Relaxed structures: InAl4Sb5

Films of InAl4Sb5 with (100) faces were cut to different thicknesses. Each has the bulk's composition, and bare surfaces. Indices refer to the conventional cell of the ordered crystal (Imm2). On the cubic axes of the simpler crystal in which Al and In aren't told apart, (100) is of the type {110}. The in-plane lattice was held at the bulk's, and all atoms relaxed.

The (100) surface of InAl4Sb5 (Imm2), 4.5 Å film, relaxed in PBE (VASP):
20
Lattice="6.3036 0 0 0 22.3022 0 0 0 15.2314" pbc="T T F"
Sb 4.519 8.787 6.1
Sb 4.519 13.515 6.1
Sb 4.31 0 6.264
Sb 4.517 4.403 6.294
Sb 4.517 17.899 6.294
In 3.387 11.151 7.239
Al 3.439 6.645 7.3
Al 3.439 15.658 7.3
Al 3.376 2.243 7.419
Al 3.376 20.059 7.419
Al 0.224 8.908 7.813
Al 0.224 13.395 7.813
Al 0.287 4.506 7.932
Al 0.287 17.796 7.932
In 0.235 0 7.992
Sb 1.365 6.748 8.937
Sb 1.365 15.554 8.937
Sb 1.158 11.151 8.967
Sb 1.367 2.364 9.131
Sb 1.367 19.938 9.131

The (100) surface of InAl4Sb5 (Imm2), 6.7 Å film, relaxed in PBE (VASP):
30
Lattice="6.3036 0 0 0 22.3022 0 0 0 17.4629" pbc="T T F"
Sb 4.608 0 6.118
Sb 4.823 8.767 6.249
Sb 4.823 13.535 6.249
Sb 4.784 4.411 6.29
Sb 4.784 17.892 6.29
In 3.377 11.151 6.896
Al 3.399 2.219 6.993
Al 3.444 6.61 7.024
Al 3.444 15.692 7.024
Al 3.399 20.083 6.993
In 5.905 0 8.731
Sb 1.351 2.31 8.731
Al 6 4.491 8.731
Sb 1.355 6.676 8.731
Al 5.973 8.846 8.731
Sb 1.158 11.151 8.731
Al 5.973 13.456 8.731
Sb 1.355 15.626 8.731
Al 6 17.811 8.731
Sb 1.351 19.992 8.731
Al 3.444 6.61 10.438
Al 3.444 15.692 10.438
Al 3.399 2.219 10.47
Al 3.399 20.083 10.47
In 3.377 11.151 10.567
Sb 4.784 4.411 11.173
Sb 4.823 8.767 11.214
Sb 4.823 13.535 11.214
Sb 4.784 17.892 11.173
Sb 4.608 0 11.345

The (100) surface of InAl4Sb5 (Imm2), 8.9 Å film, relaxed in PBE (VASP):
40
Lattice="6.3036 0 0 0 22.3022 0 0 0 19.6943" pbc="T T F"
Sb 4.597 0 6.142
Sb 4.814 8.75 6.162
Sb 4.814 13.553 6.162
Sb 4.791 4.404 6.288
Sb 4.791 17.898 6.288
In 3.478 11.151 6.96
Al 3.472 2.224 7.133
Al 3.51 6.612 7.108
Al 3.51 15.691 7.108
Al 3.472 20.079 7.133
Al 6.103 8.859 8.536
Al 6.103 13.443 8.536
In 6.074 0 8.624
Al 6.131 4.492 8.636
Al 6.131 17.811 8.636
Sb 1.241 11.151 8.704
Sb 1.433 6.69 8.794
Sb 1.433 15.612 8.794
Sb 1.449 2.327 8.874
Sb 1.449 19.975 8.874
Sb 4.6 8.824 10.82
Sb 4.6 13.478 10.82
Sb 4.585 4.461 10.9
Sb 4.585 17.841 10.9
Sb 4.393 0 10.991
Al 2.979 6.659 11.059
In 2.922 11.151 11.07
Al 2.979 15.643 11.059
Al 2.951 2.292 11.159
Al 2.951 20.01 11.159
Al 0.358 4.54 12.586
Al 0.32 8.928 12.561
Al 0.32 13.375 12.561
Al 0.358 17.763 12.586
In 0.326 0 12.734
Sb 1.639 6.747 13.407
Sb 1.639 15.555 13.407
Sb 1.662 2.401 13.532
Sb 1.662 19.901 13.532
Sb 1.445 11.151 13.552
